Cubic Mn4Pd7Ge6 from first principles

The starting structure is that of Ti4Co7Ge6 (Im-3m), with Ti replaced by Mn, and Co replaced by Pd.

VASP relaxed the atoms and the lattice in PBE, with PBE PAW potentials (Mn_pv, Ge_d, Pd), a 520 eV cutoff, Gaussian smearing of 0.1 eV and 5×5×5 k-points along the computed cell's own vectors. The spins are collinear and spin–orbit coupling is left out, so no moment has an orbital part. An atom's moment is the part within a sphere round it, so the atoms' moments needn't add up to the cell's. In a test, such moments on V to Ni lay typically 0.2 to 0.4 μB from measured ordered moments. In a test, a search of spin orders like the one below ended with antiparallel spins for three in four known antiferromagnets, and with parallel ones for seven in eight ferromagnets.

Computing times, on virtual CPUs of a shared Intel Xeon server
Method | k-points | Work | Runs | Total CPU time
PBE (VASP) | 5×5×5 | 1 cell of 17 atoms, relaxed | 4 | 2.1 h
A total includes any relaxation, mostly from another method's geometry, and further runs for band edges, spin states, other properties or references, whose cells and meshes can differ.

The PBE formation energy is against the pure elements, each relaxed by the same method, and has no fitted corrections. In a test on known compounds, such values lay typically 0.05 eV per atom from measured enthalpies, and over 0.18 in one case of ten. It doesn't show whether the crystal is stable against other compounds.

Property | Method and value
Net spin moment of the 17-atom cell | PBE gives 16.91 μB
Formation energy | PBE gives −0.271 eV/atom
Volume | PBE gives 16.07 Å³ per atom

In PBE the state given has parallel spins, and no gap or one of under 0.1 eV. Its spins started with sizes of 4 μB on Mn. The crystal was first relaxed from a start with parallel spins, and two other patterns of signs were then tried at that geometry. The first state is the one given. The nearest other had antiparallel spins that cancel, and lay within 1 meV per atom of Mn of it, above or below. So small a difference leaves the true order open. The relaxation kept the symmetry of the atoms and their starting spins. Any distortions of under 0.02 Å were then averaged out.

The crystal is cubic (Im-3m). Its 17-atom cell in extended XYZ format, in Å:
17
Lattice="-4.0878 4.0878 4.0878 4.0878 -4.0878 4.0878 4.0878 4.0878 -4.0878" pbc="T T T"
Mn -2.044 2.044 2.044
Mn 2.044 2.044 -2.044
Mn 2.044 -2.044 2.044
Mn 2.044 2.044 2.044
Ge 0 2.513 0
Ge 0 5.662 0
Ge 0 0 2.513
Ge 0 0 5.662
Ge 2.513 0 0
Ge 5.662 0 0
Pd 0 0 0
Pd 4.088 2.044 0
Pd 0 2.044 4.088
Pd 0 4.088 2.044
Pd 4.088 0 2.044
Pd 2.044 0 4.088
Pd 2.044 4.088 0

Spin moments in μB, in the same order of atoms:
PBE: 4.00 4.00 4.00 4.00 −0.04 −0.04 −0.04 −0.04 −0.04 −0.04 0.03 0.07 0.07 0.07 0.07 0.07 0.07